Relaxed structures: MgZnGeSiAs4

A uniaxial stress strained MgZnGeSiAs4 along [110]. Positive strain is tensile. Indices refer to the conventional cell of the ordered crystal (I-4). The atoms and the rest of the lattice relaxed, so that the only stress is the imposed one.

MgZnGeSiAs4 (I-4), relaxed in HSE06 (VASP):
{"group": "I-4", "cell": {"a": 5.771, "c": 11.087}, "sites": [["As", "8g", 0.2294, 0.2491, 0.3693], ["Ge", "2b", 0, 0, 0.5], ["Mg", "2a", 0, 0, 0], ["Si", "2c", 0, 0.5, 0.25], ["Zn", "2d", 0, 0.5, 0.75]]}

MgZnGeSiAs4 (I-4), -1.2% uniaxial strain along [110], relaxed in HSE06 (VASP):
{"group": "C2", "cell": {"a": 8.064, "b": 11.156, "c": 5.737, "beta": 134.64}, "sites": [["As", "4c", 0.2297, 0.3698, 0.4782], ["As", "4c", 0.2498, 0.6312, 0.0195], ["Ge", "2a", 0, 0.4999, 0], ["Mg", "2a", 0, 0.9988, 0], ["Si", "2b", 0, 0.2496, 0.5], ["Zn", "2b", 0, 0.7497, 0.5]]}

MgZnGeSiAs4 (I-4), -1.2% uniaxial strain along [110], relaxed in PBEsol (GPAW):
{"group": "C2", "cell": {"a": 8.039, "b": 11.182, "c": 5.72, "beta": 134.63}, "sites": [["As", "4c", 0.2332, 0.3689, 0.4797], ["As", "4c", 0.248, 0.6322, 0.014], ["Ge", "2a", 0, 0.5, 0], ["Mg", "2a", 0, 0.9987, 0], ["Si", "2b", 0, 0.2496, 0.5], ["Zn", "2b", 0, 0.7496, 0.5]]}

MgZnGeSiAs4 (I-4), -1.2% uniaxial strain along [110], relaxed in r2SCAN (VASP):
{"group": "C2", "cell": {"a": 8.047, "b": 11.177, "c": 5.725, "beta": 134.64}, "sites": [["As", "4c", 0.2316, 0.3694, 0.4795], ["As", "4c", 0.2491, 0.6316, 0.0169], ["Ge", "2a", 0, 0.4999, 0], ["Mg", "2a", 0, 0.9988, 0], ["Si", "2b", 0, 0.2496, 0.5], ["Zn", "2b", 0, 0.7497, 0.5]]}

MgZnGeSiAs4 (I-4), +1.2% uniaxial strain along [110], relaxed in HSE06 (VASP):
{"group": "C2", "cell": {"a": 8.16, "b": 11.015, "c": 5.805, "beta": 134.65}, "sites": [["As", "4c", 0.2286, 0.6302, 0.4772], ["As", "4c", 0.2497, 0.3689, 0.0206], ["Ge", "2a", 0, 0.5002, 0], ["Mg", "2a", 0, 0.0011, 0], ["Si", "2b", 0, 0.7504, 0.5], ["Zn", "2b", 0, 0.2502, 0.5]]}

MgZnGeSiAs4 (I-4), +1.2% uniaxial strain along [110], relaxed in PBEsol (GPAW):
{"group": "C2", "cell": {"a": 8.134, "b": 11.034, "c": 5.786, "beta": 134.64}, "sites": [["As", "4c", 0.2321, 0.6311, 0.4787], ["As", "4c", 0.2478, 0.3679, 0.0149], ["Ge", "2a", 0, 0.5001, 0], ["Mg", "2a", 0, 0.0013, 0], ["Si", "2b", 0, 0.7504, 0.5], ["Zn", "2b", 0, 0.2503, 0.5]]}

MgZnGeSiAs4 (I-4), +1.2% uniaxial strain along [110], relaxed in r2SCAN (VASP):
{"group": "C2", "cell": {"a": 8.144, "b": 11.034, "c": 5.794, "beta": 134.65}, "sites": [["As", "4c", 0.231, 0.6315, 0.982], ["As", "4c", 0.2478, 0.3695, 0.4785], ["Ge", "2a", 0, 0.4999, 0], ["Mg", "2a", 0, 0.9989, 0], ["Si", "2b", 0, 0.7497, 0.5], ["Zn", "2b", 0, 0.2496, 0.5]]}

MgZnGeSiAs4 (I-4), +2.4% uniaxial strain along [110], relaxed in HSE06 (VASP):
{"group": "C2", "cell": {"a": 8.158, "b": 10.942, "c": 5.839, "beta": 134.3}, "sites": [["As", "4c", 0.2278, 0.6297, 0.476], ["As", "4c", 0.2497, 0.8684, 0.9785], ["Ge", "2a", 0, 0.5004, 0], ["Mg", "2a", 0, 0.0022, 0], ["Si", "2b", 0, 0.7509, 0.5], ["Zn", "2b", 0, 0.2503, 0.5]]}

MgZnGeSiAs4 (I-4), +2.4% uniaxial strain along [110], relaxed in PBEsol (GPAW):
{"group": "C2", "cell": {"a": 8.132, "b": 10.955, "c": 5.82, "beta": 134.29}, "sites": [["As", "4c", 0.2313, 0.6306, 0.4773], ["As", "4c", 0.2484, 0.3674, 0.0157], ["Ge", "2a", 0, 0.5002, 0], ["Mg", "2a", 0, 0.0026, 0], ["Si", "2b", 0, 0.751, 0.5], ["Zn", "2b", 0, 0.2504, 0.5]]}

MgZnGeSiAs4 (I-4), +2.4% uniaxial strain along [110], relaxed in r2SCAN (VASP):
{"group": "C2", "cell": {"a": 8.143, "b": 10.959, "c": 5.828, "beta": 134.31}, "sites": [["As", "4c", 0.2298, 0.63, 0.4772], ["As", "4c", 0.2496, 0.368, 0.0189], ["Ge", "2a", 0, 0.5004, 0], ["Mg", "2a", 0, 0.0022, 0], ["Si", "2b", 0, 0.7508, 0.5], ["Zn", "2b", 0, 0.2505, 0.5]]}

MgZnGeSiAs4 (I-4), +2.4% uniaxial strain along [110], other dimensions held, relaxed in HSE06 (VASP):
{"group": "C2", "cell": {"a": 8.162, "b": 11.087, "c": 5.841, "beta": 134.32}, "sites": [["As", "4c", 0.2279, 0.6298, 0.4761], ["As", "4c", 0.2497, 0.8685, 0.9784], ["Ge", "2a", 0, 0.5004, 0], ["Mg", "2a", 0, 0.0021, 0], ["Si", "2b", 0, 0.7509, 0.5], ["Zn", "2b", 0, 0.2503, 0.5]]}

MgZnGeSiAs4 (I-4), +2.4% uniaxial strain along [110], other dimensions held, relaxed in PBEsol (GPAW):
{"group": "C2", "cell": {"a": 8.137, "b": 11.11, "c": 5.823, "beta": 134.32}, "sites": [["As", "4c", 0.2313, 0.6307, 0.4774], ["As", "4c", 0.2484, 0.3674, 0.0159], ["Ge", "2a", 0, 0.5002, 0], ["Mg", "2a", 0, 0.0023, 0], ["Si", "2b", 0, 0.7509, 0.5], ["Zn", "2b", 0, 0.2504, 0.5]]}

MgZnGeSiAs4 (I-4), +2.4% uniaxial strain along [110], other dimensions held, relaxed in r2SCAN (VASP):
{"group": "C2", "cell": {"a": 8.145, "b": 11.107, "c": 5.829, "beta": 134.32}, "sites": [["As", "4c", 0.2299, 0.6301, 0.4774], ["As", "4c", 0.2497, 0.3681, 0.019], ["Ge", "2a", 0, 0.5003, 0], ["Mg", "2a", 0, 0.002, 0], ["Si", "2b", 0, 0.7508, 0.5], ["Zn", "2b", 0, 0.2505, 0.5]]}
